Relaxed structures: InGa3P2As2

In InGa3P2As2, every P atom was replaced by N or Sb. Each began in the structure of InGa3P2As2, and the atoms and the lattice relaxed within its symmetry.

InGa3P2As2 (P3m1), relaxed in r2SCAN (VASP):
{"group": "P3m1", "cell": {"a": 3.998, "c": 13.208}, "sites": [["As", "1b", "1/3", "2/3", 0.1942], ["As", "1c", "2/3", "1/3", 0.4434], ["Ga", "1b", "1/3", "2/3", 0.5069], ["Ga", "1c", "2/3", "1/3", 0.2571], ["Ga", "1c", "2/3", "1/3", 0.7431], ["In", "1b", "1/3", "2/3", 0.9946], ["P", "1b", "1/3", "2/3", 0.6866], ["P", "1c", "2/3", "1/3", 0.922]]}

InGa3P2As2 (P3m1), relaxed in PBEsol (VASP):
{"group": "P3m1", "cell": {"a": 3.988, "c": 13.171}, "sites": [["As", "1b", "1/3", "2/3", 0.194], ["As", "1c", "2/3", "1/3", 0.4435], ["Ga", "1b", "1/3", "2/3", 0.5071], ["Ga", "1c", "2/3", "1/3", 0.257], ["Ga", "1c", "2/3", "1/3", 0.743], ["In", "1b", "1/3", "2/3", 0.9944], ["P", "1b", "1/3", "2/3", 0.687], ["P", "1c", "2/3", "1/3", 0.922]]}

InGa3P2As2 (P3m1), relaxed in PBEsol+D3 (GPAW):
{"group": "P3m1", "cell": {"a": 3.98, "c": 13.165}, "sites": [["As", "1b", "1/3", "2/3", 0.1928], ["As", "1c", "2/3", "1/3", 0.4428], ["Ga", "1b", "1/3", "2/3", 0.5067], ["Ga", "1c", "2/3", "1/3", 0.2564], ["Ga", "1c", "2/3", "1/3", 0.7437], ["In", "1b", "1/3", "2/3", 0.9949], ["P", "1b", "1/3", "2/3", 0.6872], ["P", "1c", "2/3", "1/3", 0.9236]]}

InGa3P2As2 (P3m1), relaxed in r2SCAN+D3(BJ) (GPAW):
{"group": "P3m1", "cell": {"a": 3.986, "c": 13.174}, "sites": [["As", "1b", "1/3", "2/3", 0.1939], ["As", "1c", "2/3", "1/3", 0.4431], ["Ga", "1b", "1/3", "2/3", 0.5064], ["Ga", "1c", "2/3", "1/3", 0.2569], ["Ga", "1c", "2/3", "1/3", 0.7432], ["In", "1b", "1/3", "2/3", 0.9949], ["P", "1b", "1/3", "2/3", 0.6867], ["P", "1c", "2/3", "1/3", 0.9228]]}

InGa3P2As2 (P3m1), relaxed in SCAN+rVV10 (VASP):
{"group": "P3m1", "cell": {"a": 3.984, "c": 13.168}, "sites": [["As", "1b", "1/3", "2/3", 0.1939], ["As", "1c", "2/3", "1/3", 0.443], ["Ga", "1b", "1/3", "2/3", 0.5066], ["Ga", "1c", "2/3", "1/3", 0.2565], ["Ga", "1c", "2/3", "1/3", 0.7437], ["In", "1b", "1/3", "2/3", 0.9948], ["P", "1b", "1/3", "2/3", 0.687], ["P", "1c", "2/3", "1/3", 0.9226]]}

InGa3P2As2 (P3m1), relaxed in AM05 (SIESTA):
{"group": "P3m1", "cell": {"a": 4.021, "c": 13.258}, "sites": [["As", "1b", "1/3", "2/3", 0.1939], ["As", "1c", "2/3", "1/3", 0.4436], ["Ga", "1b", "1/3", "2/3", 0.5071], ["Ga", "1c", "2/3", "1/3", 0.2569], ["Ga", "1c", "2/3", "1/3", 0.7429], ["In", "1b", "1/3", "2/3", 0.9942], ["P", "1b", "1/3", "2/3", 0.687], ["P", "1c", "2/3", "1/3", 0.9223]]}

InGa3N2As2 (P3m1), relaxed in r2SCAN (VASP):
{"group": "P3m1", "cell": {"a": 3.701, "c": 12.053}, "sites": [["As", "1b", "1/3", "2/3", 0.1761], ["As", "1c", "2/3", "1/3", 0.459], ["Ga", "1b", "1/3", "2/3", 0.5428], ["Ga", "1c", "2/3", "1/3", 0.2577], ["Ga", "1c", "2/3", "1/3", 0.7456], ["In", "1b", "1/3", "2/3", 0.9557], ["N", "1b", "1/3", "2/3", 0.7055], ["N", "1c", "2/3", "1/3", 0.9056]]}

InGa3N2As2 (P3m1), relaxed in PBEsol (VASP):
{"group": "P3m1", "cell": {"a": 3.687, "c": 12.066}, "sites": [["As", "1b", "1/3", "2/3", 0.1749], ["As", "1c", "2/3", "1/3", 0.4587], ["Ga", "1b", "1/3", "2/3", 0.5444], ["Ga", "1c", "2/3", "1/3", 0.258], ["Ga", "1c", "2/3", "1/3", 0.7455], ["In", "1b", "1/3", "2/3", 0.9551], ["N", "1b", "1/3", "2/3", 0.7061], ["N", "1c", "2/3", "1/3", 0.9053]]}

InGa3N2As2 (P3m1), relaxed in SCAN+rVV10 (VASP):
{"group": "P3m1", "cell": {"a": 3.683, "c": 12.052}, "sites": [["As", "1b", "1/3", "2/3", 0.1752], ["As", "1c", "2/3", "1/3", 0.4589], ["Ga", "1b", "1/3", "2/3", 0.5442], ["Ga", "1c", "2/3", "1/3", 0.258], ["Ga", "1c", "2/3", "1/3", 0.7455], ["In", "1b", "1/3", "2/3", 0.9552], ["N", "1b", "1/3", "2/3", 0.706], ["N", "1c", "2/3", "1/3", 0.9051]]}

InGa3N2As2 (P3m1), relaxed in AM05 (SIESTA):
{"group": "P3m1", "cell": {"a": 3.721, "c": 12.121}, "sites": [["As", "1b", "1/3", "2/3", 0.1751], ["As", "1c", "2/3", "1/3", 0.459], ["Ga", "1b", "1/3", "2/3", 0.5438], ["Ga", "1c", "2/3", "1/3", 0.2575], ["Ga", "1c", "2/3", "1/3", 0.7452], ["In", "1b", "1/3", "2/3", 0.9551], ["N", "1b", "1/3", "2/3", 0.7064], ["N", "1c", "2/3", "1/3", 0.9058]]}

InGa3Sb2As2 (P3m1), relaxed in r2SCAN (VASP):
{"group": "P3m1", "cell": {"a": 4.237, "c": 14.061}, "sites": [["As", "1b", "1/3", "2/3", 0.2043], ["As", "1c", "2/3", "1/3", 0.4337], ["Ga", "1b", "1/3", "2/3", 0.4862], ["Ga", "1c", "2/3", "1/3", 0.2572], ["Ga", "1c", "2/3", "1/3", 0.7428], ["In", "1b", "1/3", "2/3", 0.017], ["Sb", "1b", "1/3", "2/3", 0.6764], ["Sb", "1c", "2/3", "1/3", 0.9305]]}

InGa3Sb2As2 (P3m1), relaxed in PBEsol (VASP):
{"group": "P3m1", "cell": {"a": 4.222, "c": 14.013}, "sites": [["As", "1b", "1/3", "2/3", 0.2047], ["As", "1c", "2/3", "1/3", 0.4339], ["Ga", "1b", "1/3", "2/3", 0.4859], ["Ga", "1c", "2/3", "1/3", 0.2569], ["Ga", "1c", "2/3", "1/3", 0.7426], ["In", "1b", "1/3", "2/3", 0.0174], ["Sb", "1b", "1/3", "2/3", 0.6762], ["Sb", "1c", "2/3", "1/3", 0.9304]]}

InGa3Sb2As2 (P3m1), relaxed in PBEsol+D3 (GPAW):
{"group": "P3m1", "cell": {"a": 4.198, "c": 13.937}, "sites": [["As", "1b", "1/3", "2/3", 0.2036], ["As", "1c", "2/3", "1/3", 0.434], ["Ga", "1b", "1/3", "2/3", 0.4866], ["Ga", "1c", "2/3", "1/3", 0.2563], ["Ga", "1c", "2/3", "1/3", 0.7432], ["In", "1b", "1/3", "2/3", 0.017], ["Sb", "1b", "1/3", "2/3", 0.6765], ["Sb", "1c", "2/3", "1/3", 0.9308]]}

InGa3Sb2As2 (P3m1), relaxed in r2SCAN+D3(BJ) (GPAW):
{"group": "P3m1", "cell": {"a": 4.21, "c": 13.971}, "sites": [["As", "1b", "1/3", "2/3", 0.2041], ["As", "1c", "2/3", "1/3", 0.434], ["Ga", "1b", "1/3", "2/3", 0.4867], ["Ga", "1c", "2/3", "1/3", 0.257], ["Ga", "1c", "2/3", "1/3", 0.7427], ["In", "1b", "1/3", "2/3", 0.0169], ["Sb", "1b", "1/3", "2/3", 0.6765], ["Sb", "1c", "2/3", "1/3", 0.9303]]}

InGa3Sb2As2 (P3m1), relaxed in SCAN+rVV10 (VASP):
{"group": "P3m1", "cell": {"a": 4.209, "c": 14.001}, "sites": [["As", "1b", "1/3", "2/3", 0.204], ["As", "1c", "2/3", "1/3", 0.4335], ["Ga", "1b", "1/3", "2/3", 0.4865], ["Ga", "1c", "2/3", "1/3", 0.2564], ["Ga", "1c", "2/3", "1/3", 0.7431], ["In", "1b", "1/3", "2/3", 0.0173], ["Sb", "1b", "1/3", "2/3", 0.6765], ["Sb", "1c", "2/3", "1/3", 0.9307]]}

InGa3Sb2As2 (P3m1), relaxed in AM05 (SIESTA):
{"group": "P3m1", "cell": {"a": 4.26, "c": 14.097}, "sites": [["As", "1b", "1/3", "2/3", 0.2043], ["As", "1c", "2/3", "1/3", 0.4341], ["Ga", "1b", "1/3", "2/3", 0.4863], ["Ga", "1c", "2/3", "1/3", 0.2567], ["Ga", "1c", "2/3", "1/3", 0.7426], ["In", "1b", "1/3", "2/3", 0.0166], ["Sb", "1b", "1/3", "2/3", 0.6766], ["Sb", "1c", "2/3", "1/3", 0.9307]]}
